Relaxed structures: K2Se

In strained K2Se, one Se atom in 8 was replaced by P, Cl or Bi. All runs used one cell of 24 atoms, in which the atoms and the lattice normal to the strained plane relaxed.

P substituting for Se in K2Se (I4/mmm), under +1.5% of biaxial strain in the (001) plane, 1 in 8, spin-polarized, relaxed in PBEsol (VASP):
{"group": "I4/mmm", "cell": {"a": 10.936, "c": 15.059}, "sites": [["K", "16n", 0, 0.2495, 0.3749], ["K", "16n", 0, 0.2528, 0.1237], ["P", "2a", 0, 0, 0], ["Se", "2b", 0, 0, 0.5], ["Se", "4c", 0, 0.5, 0], ["Se", "8f", 0.25, 0.25, 0.25]]}

Cl substituting for Se in K2Se (I4/mmm), under +1.5% of biaxial strain in the (001) plane, 1 in 8, relaxed in PBEsol (VASP):
{"group": "I4/mmm", "cell": {"a": 10.936, "c": 15.248}, "sites": [["Cl", "2a", 0, 0, 0], ["K", "16n", 0, 0.247, 0.3765], ["K", "16n", 0, 0.2583, 0.129], ["Se", "2b", 0, 0, 0.5], ["Se", "4c", 0, 0.5, 0], ["Se", "8f", 0.25, 0.25, 0.25]]}

Bi substituting for Se in K2Se (I4/mmm), under +1.5% of biaxial strain in the (001) plane, 1 in 8, spin-polarized, relaxed in PBEsol (VASP):
{"group": "I4/mmm", "cell": {"a": 10.936, "c": 15.405}, "sites": [["Bi", "2a", 0, 0, 0], ["K", "16n", 0, 0.2476, 0.3761], ["K", "16n", 0, 0.2621, 0.1308], ["Se", "2b", 0, 0, 0.5], ["Se", "4c", 0, 0.5, 0], ["Se", "8f", 0.25, 0.25, 0.25]]}
